Monoclinic In2GaSb2Bi from first principles

The starting structure is that of InSb (F-43m), with 1/3 of the Sb replaced by Bi and 1/3 of the In replaced by Ga in one ordered arrangement.

How was it computed?
PBE: plane-wave DFT (our DFT code), gave the structure
PET-MAD-S 1.6: machine-learned potential, relaxed for itself

Computing times, on virtual CPUs of a shared Intel Xeon (Granite Rapids) server
Method | k-points | One run
PBE (our DFT code) | 6×4×6 | 2.7 min on 1 CPU
TPSS (VASP) | 6×4×6 | not given
PET-MAD-S 1.6 | n/a | under 1 s on 1 CPU
One run is the wall time to compute the 6-atom cell from scratch, at fixed geometry with those k-points, plus any analysis of its bands, orbitals and charges, which differs between methods.

A review of the runs doubts the highest phonon at Γ from revPBE+D3(BJ) (CP2K), as the pseudopotential, basis or grid may have caused an error.

Where are the atoms?
The crystal is monoclinic (Cm). Its primitive cell in extended XYZ format, in Å:
6
Lattice="0 4.636 0 -2.7983 0 5.9494 4.901 -2.318 5.9513" pbc="T T T"
Ga 1.441 0 7.978
In 4.815 2.318 5.939
In 0.75 2.318 3.926
Sb 4.086 0 7.46
Sb 0.771 2.318 9.295
Bi 0.046 0 5.568

What does the calculation predict?
Property | Method and value
Formation energy (eV/atom) | PBE gives −0.075, PET-MAD-S 1.6 gives −0.169
Volume per atom (Å³) | PBE gives 35.40, PET-MAD-S 1.6 gives 33.93
Bulk modulus (GPa) | PBE gives 36, PET-MAD-S 1.6 gives 40
Highest TO phonon at Γ (cm⁻¹) | PBE gives 192, PET-MAD-S 1.6 gives 202

It has no band gap in PBE. Local-orbital revPBE+D3(BJ) in the program CP2K disagrees on the highest TO phonon at Γ, giving 260 cm⁻¹.

What is known of its stability?
At 0 K, PBE finds no imaginary vibration at the zone centre.